Tetragonal Y5SnSe4 from first principles

The starting structure is a calculated one from the Alexandria database (agm006087791).

How was it computed?
Structure relaxed by r2SCAN in our DFT code. Relaxed separately: PBEsol (our DFT code) and the machine-learned potential SevenNet-0.

Computing times, on virtual CPUs of a shared AMD EPYC server
Method | k-points | One run
r2SCAN (our DFT code) | 6×6×6 | 77 s on 1 CPU
r2SCAN (VASP) | 6×6×6 | not given
PBEsol (our DFT code) | 6×6×6 | 45 s on 1 CPU
HSE06 (our DFT code) | 6×6×6 | 76 s on 8 CPUs
HISS (our DFT code) | 6×6×6 | 67 s on 8 CPUs
SevenNet-0 | n/a | under 1 s on 1 CPU
One run is the wall time to compute the 10-atom cell from scratch, at fixed geometry with those k-points, plus any analysis of its bands, orbitals and charges, which differs between methods.

The density of states is a broadened average over interpolated bands, and can be 20% or more from the value at the Fermi level itself.

Where are the atoms?
Tetragonal, I4/m (No. 87), with a = 9.286 Å, c = 5.863 Å
Se 8h (0.302, 0.101, 0)
Y 2a (0, 0, 0), 8h (0.197, 0.399, 0)
Sn 2b (0, 0, 1/2)

What does the calculation predict?
Property | r2SCAN | PBEsol | SevenNet-0
Formation energy (eV/atom) | −1.834 | −1.666 | −1.588
Volume per atom (Å³) | 25.28 | 24.28 | 25.59
Bulk modulus (GPa) | n/a | 78 | n/a
Density of states at E_F (states/eV per atom) | 0.42 | 0.42 | n/a
Shear modulus (GPa) | n/a | 42 | n/a
Debye temperature from elasticity (K) | n/a | 302 | n/a
Highest phonon at Γ (cm⁻¹) | n/a | 232 | 200

It has no band gap in r2SCAN, and the states at the Fermi level are mainly Y d. It has none in HSE06 or HISS either.

What is known of its stability?
At 0 K, PBEsol finds no imaginary vibration at the zone centre, though SevenNet-0 finds almost no stiffness against one strain.